Computed properties of Ba4CoCuO6 (C2/m)

Ba4CoCuO6 was derived from Ba2CuO3 (Immm) by replacing 50% of the Cu by Co in an ordered pattern.

Structure relaxed by r2SCAN in our DFT code. Relaxed separately: the hybrid HSE06 (our DFT code).

Computing times, on virtual CPUs of a shared AMD EPYC server
Method | k-points | One run
r2SCAN (our DFT code) | 6×5×6 | 2.3 min on 2 CPUs
r2SCAN (our DFT code, second run) | 6×5×6 | 92 s on 2 CPUs
HISS (our DFT code) | 6×5×6 | 2.9 min on 16 CPUs
HSE06 (our DFT code) | 6×5×6 | 2.5 min on 16 CPUs
PBEsol+DMFT (w2dynamics) | 6×6×6 | not given
One run is the wall time to compute the 12-atom cell from scratch, at fixed geometry with those k-points, plus any analysis of its bands, orbitals and charges, which differs between methods. DMFT's k-points and times are for primitive cells, which can have fewer atoms, and one run covers its bands and all the iterations of its loop.

Bulk Ba4CoCuO6 was computed with parallel spins. At its relaxed geometry under PBEsol, the lower of two antiparallel starts ends within 15 meV per magnetic atom, so the true order is left open.

The crystal is monoclinic (C2/m). Its primitive cell in JSON:
{"lattice_angstrom": [[3.7592, 4.3431, 0.0], [3.7651, -4.348, 0.0], [-1.8796, -2.1716, -6.3985]], "species": ["O", "O", "O", "O", "O", "O", "Co", "Cu", "Ba", "Ba", "Ba", "Ba"], "fractional": [[0.2075, 0.7952, 0.0], [0.7925, 0.2048, 0.0], [0.354, 0.5, 0.708], [0.8515, 0.0, 0.703], [0.1485, 0.0, 0.297], [0.646, 0.5, 0.292], [0.0, 0.0, 0.0], [0.5, 0.5, 0.0], [0.1457, 0.5, 0.2913], [0.645, 0.0, 0.29], [0.355, 0.0, 0.71], [0.8543, 0.5, 0.7087]]}

Property | Method and value
Band gap (eV) | r2SCAN gives 0.98, HSE06 gives 2.76
Formation energy (eV/atom) | r2SCAN gives −2.260, HSE06 gives −2.126
Spin moment per atom (μB) | r2SCAN gives 0.17, HSE06 gives 0.17
Volume per atom (Å³) | r2SCAN gives 17.43, HSE06 gives 17.49

In r2SCAN the valence edge is mainly Co d and O p; the conduction edge is mainly Co d. Local-orbital LDA in the program SIESTA disagrees on the band gap, giving 0.00 eV. LDA in the program VASP disagrees on the band gap, giving 0.00 eV. r2SCAN-L in the program VASP has no result, as it failed a test of convergence. Dynamical mean-field theory (PBEsol+DMFT in w2dynamics; U = 8.1 eV and J = 0.88 eV on Co d; a static U of 8 eV on O p) describes the paramagnet at 600 K. Such results depend on U and J, and a gap is typically 0.6 eV off. The paramagnet is an insulator, whose states are 2% Co d just below the gap and 49% just above. It has a gap of about 1.3 eV and unscreened d moments of up to 2.1 μB.

At 0 K, r2SCAN finds no imaginary vibration at the zone centre, though the machine-learned potential PET-OMat-S finds it unstable, with imaginary vibration at the zone centre (down to 694i cm⁻¹).